Relaxed structures: CsSi

Films of CsSi with (001) faces were cut to different thicknesses. Each has the bulk's composition, and bare surfaces. The in-plane lattice was held at the bulk's, and all atoms relaxed.

The (001) surface of CsSi (Cmcm), 5.8 Å film, relaxed in PBEsol (GPAW):
6
Lattice="7.2476 0.0005 0 -2.1534 5.1548 0 0 0 16.8955" pbc="T T F"
Cs 0.73 3.332 5.777
Si 4.865 5.06 6.264
Si 0.104 0.044 8.448
Cs 4.195 1.753 8.448
Si 4.865 5.06 10.631
Cs 0.73 3.332 11.118

The (001) surface of CsSi (Cmcm), 7.8 Å film, relaxed in PBEsol (GPAW):
8
Lattice="7.2476 0.0005 0 -2.1534 5.1548 0 0 0 18.8433" pbc="T T F"
Cs 0.245 3.129 5.726
Si 4.073 4.729 6.495
Si 0.249 0.104 8.209
Cs 4.125 1.723 8.646
Cs 0.969 3.432 10.197
Si 4.845 5.051 10.634
Si 1.021 0.427 12.349
Cs 4.85 2.026 13.117

The (001) surface of CsSi (Cmcm), 9.7 Å film, relaxed in PBEsol (GPAW):
10
Lattice="7.2476 0.0005 0 -2.1534 5.1548 0 0 0 20.791" pbc="T T F"
Cs 0.729 3.332 5.557
Si 4.953 5.096 6.299
Cs 4.288 1.791 8.096
Si 0.377 0.157 8.42
Cs 0.636 3.293 10.396
Si 4.348 4.844 10.396
Si 0.377 0.157 12.371
Cs 4.288 1.791 12.695
Si 4.953 5.096 14.492
Cs 0.729 3.332 15.234

The (001) surface of CsSi (Cmcm), 11.7 Å film, relaxed in PBEsol (GPAW):
12
Lattice="7.2476 0.0005 0 -2.1534 5.1548 0 0 0 22.7388" pbc="T T F"
Cs 0.697 3.318 5.458
Si 5.002 5.117 6.292
Cs 4.173 1.743 8.027
Si 0.058 0.024 8.469
Cs 0.614 3.284 10.147
Si 4.306 4.826 10.536
Si 0.788 0.329 12.203
Cs 4.48 1.872 12.592
Si 5.036 5.131 14.27
Cs 0.921 3.412 14.712
Si 0.092 0.039 16.447
Cs 4.398 1.837 17.281
